Relaxed structures: LaSb

The crystal structure of LaSb was changed from P4/mmm to NiAs type or rocksalt. The composition was held, and the atoms and the lattice relaxed within each structure's symmetry.

LaSb (P4/mmm), unstable to distortion according to a learned potential, relaxed in BEEF-vdW (VASP):
{"group": "P4/mmm", "cell": {"a": 3.98, "c": 3.983}, "sites": [["La", "1a", 0, 0, 0], ["Sb", "1d", 0.5, 0.5, 0.5]]}

LaSb (started in P4/mmm), unstable to distortion according to a learned potential, relaxed in BLYP (Quantum ESPRESSO):
{"group": "Pm-3m", "cell": {"a": 4.053}, "sites": [["La", "1a", 0, 0, 0], ["Sb", "1b", 0.5, 0.5, 0.5]]}

LaSb (P4/mmm), unstable to distortion according to a learned potential, relaxed in LDA (CP2K):
{"group": "P4/mmm", "cell": {"a": 3.836, "c": 3.997}, "sites": [["La", "1a", 0, 0, 0], ["Sb", "1d", 0.5, 0.5, 0.5]]}

LaSb (P63/mmc), relaxed in PBEsol (our DFT code):
{"group": "P6_3/mmc", "cell": {"a": 4.499, "c": 7.945}, "sites": [["La", "2a", 0, 0, 0], ["Sb", "2c", "1/3", "2/3", 0.25]]}

LaSb (P63/mmc), relaxed in BEEF-vdW (VASP):
{"group": "P6_3/mmc", "cell": {"a": 4.596, "c": 8.06}, "sites": [["La", "2a", 0, 0, 0], ["Sb", "2c", "1/3", "2/3", 0.25]]}

LaSb (P63/mmc), relaxed in BLYP (Quantum ESPRESSO):
{"group": "P6_3/mmc", "cell": {"a": 4.668, "c": 8.127}, "sites": [["La", "2a", 0, 0, 0], ["Sb", "2c", "1/3", "2/3", 0.25]]}

LaSb (P63/mmc), relaxed in r2SCAN (VASP):
{"group": "P6_3/mmc", "cell": {"a": 4.58, "c": 8.028}, "sites": [["La", "2a", 0, 0, 0], ["Sb", "2c", "1/3", "2/3", 0.25]]}

LaSb (P63/mmc), relaxed in LDA (CP2K):
{"group": "P6_3/mmc", "cell": {"a": 4.474, "c": 7.894}, "sites": [["La", "2a", 0, 0, 0], ["Sb", "2c", "1/3", "2/3", 0.25]]}

LaSb (Fm-3m), relaxed in BEEF-vdW (VASP):
{"group": "Fm-3m", "cell": {"a": 6.579}, "sites": [["La", "4a", 0, 0, 0], ["Sb", "4b", 0, 0, 0.5]]}

LaSb (Fm-3m), relaxed in BLYP (Quantum ESPRESSO):
{"group": "Fm-3m", "cell": {"a": 6.674}, "sites": [["La", "4a", 0, 0, 0], ["Sb", "4b", 0, 0, 0.5]]}
